KTl2AgH4 (Imm2)

This crystal was modelled from Cs3CuH4 (Imm2) by replacing Cu by Ag, then replacing Cs by Tl, then replacing 33.3% of the Tl by K in an ordered pattern.

The geometry is from HSE06 (VASP, 520 eV cutoff) under symmetry constraints. Values from r2SCAN (VASP) and the machine-learned potential PET-MAD-S 1.6 follow a separate relaxation.

Computing times, on virtual CPUs of a shared AMD EPYC server
Method | k-points | One run
HSE06 (VASP) | 3×3×3 | 5.6 min on 4 CPUs
r2SCAN (VASP) | 6×6×6 | 3.7 min on 2 CPUs
LAK (VASP) | 6×6×6 | 8.4 min on 1 CPU
HSE06+BSE (VASP) | 6×6×6 | 32 min on 16 CPUs
PET-MAD-S 1.6 | n/a | under 1 s on 1 CPU
One run is the wall time to compute the 8-atom cell from scratch, at fixed geometry with those k-points, plus any analysis of its bands, orbitals and charges, which differs between methods. Semilocal runs correct the energies, forces and stresses of HSE06 (VASP) for a coarse k-mesh, and a single run's time leaves them out. The time of a method with +BSE in its name includes its semilocal bands and screening, but not the run whose gap it borrows.

A machine-learned potential finds that this structure, once disturbed, distorts and gains at least 9 meV per atom. Spin-orbit coupling is left out of the properties listed below, though the crystal holds Tl. Optical values are for the mean permittivity over polarisations, from direct transitions, broadened by 0.1 eV or more, and lack excitons, local fields and phonons. They have a k-mesh of their own (10×10×10), which can leave them a few per cent off. For HSE06 they come from its own bands, often on a coarser mesh. The onset of absorption is not the band gap. In tests on known crystals, it was typically 23% too low in PBEsol and 8% too low in r2SCAN, but 9% too high with the hybrid HSE06. The HSE06 k-mesh is coarse, which can put its gap about 0.05 eV off.

The crystal is orthorhombic (Imm2). Its primitive cell in fractional coordinates:
a, b, c = 5.991, 5.991, 5.991 Å; α, β, γ = 121.24°, 96.57°, 111.53°
H 0.6602 0.8895 0.2293
H 0.6602 0.4308 0.7707
H 0.1649 0.8581 0.3067
H 0.5514 0.8581 0.6933
Ag 0.5092 0.0092 0.5
K 0.0447 0.0447 0
Tl 0.7705 0.5503 0.2202
Tl 0.3302 0.5503 0.7798

Property | Method and value
Band gap (eV) | HSE06 gives 1.17, r2SCAN gives 0.77
Formation energy (eV/atom) | HSE06 gives 0.160, r2SCAN gives 0.122, PET-MAD-S 1.6 gives 0.129
Volume per atom (Å³) | HSE06 gives 19.75, r2SCAN gives 18.92, PET-MAD-S 1.6 gives 18.36
Onset of strong absorption (10 per μm), in eV | HSE06 gives 2.77, r2SCAN gives 2.31

In HSE06 the gap is direct. Local-orbital PBEsol in the program SIESTA disagrees on the band gap, giving 0.23 eV. WC in the program GPAW disagrees on the band gap, giving 0.24 eV.

At 0 K, PBEsol in the program VASP finds it unstable, with imaginary vibration at the zone centre (down to 43i cm⁻¹). In HSE06 it is unstable against its elements.